Trigonal BaHfAsBi from first principles

This crystal was built from BaHfSbBi (R3m; itself made from YBi by substitution) by replacing Sb by As.

PBE: plane-wave DFT (VASP), gave the structure
PET-MAD-S 1.6: machine-learned potential, relaxed for itself

Computing times, on virtual CPUs of a shared server
Method | k-points | One run
PBE (VASP) | 10×10×10 | 3 min on 1 CPU
SCAN (VASP) | 10×10×10 | 6.8 min on 2 CPUs
PET-MAD-S 1.6 | n/a | under 1 s on 1 CPU
One run is the wall time to compute the 4-atom cell from scratch, at fixed geometry with those k-points, plus any analysis of its bands, orbitals and charges, which differs between methods.

The density of states is a broadened average over interpolated bands, and can be 20% or more from the value at the Fermi level itself. The Fermi velocity is from interpolated bands, which at times puts it 10 to 20% too low.

The crystal is trigonal (R3m). Its primitive cell in extended XYZ format, in Å:
4
Lattice="-4.2277 0 0 -2.1139 3.6613 0 2.1139 -1.2204 -7.8692" pbc="T T T"
As 0 0 -0.424
Ba 0 0 -6.081
Hf -4.228 2.441 -1.749
Bi -2.114 1.22 -3.55

At 0 K, PET-MAD-S 1.6 finds no imaginary vibration in a supercell of 16 atoms.

Property | PBE | PET-MAD-S 1.6
Formation energy (eV/atom) | −0.749 | −0.979
Volume per atom (Å³) | 30.45 | 30.03
Bulk modulus (GPa) | n/a | 56
Density of states at E_F (states/eV per atom) | 0.29 | n/a
Mean Fermi velocity (10⁵ m/s) | 5.5 | n/a

It has no band gap in PBE, and the states at the Fermi level are mainly Hf d and Bi p.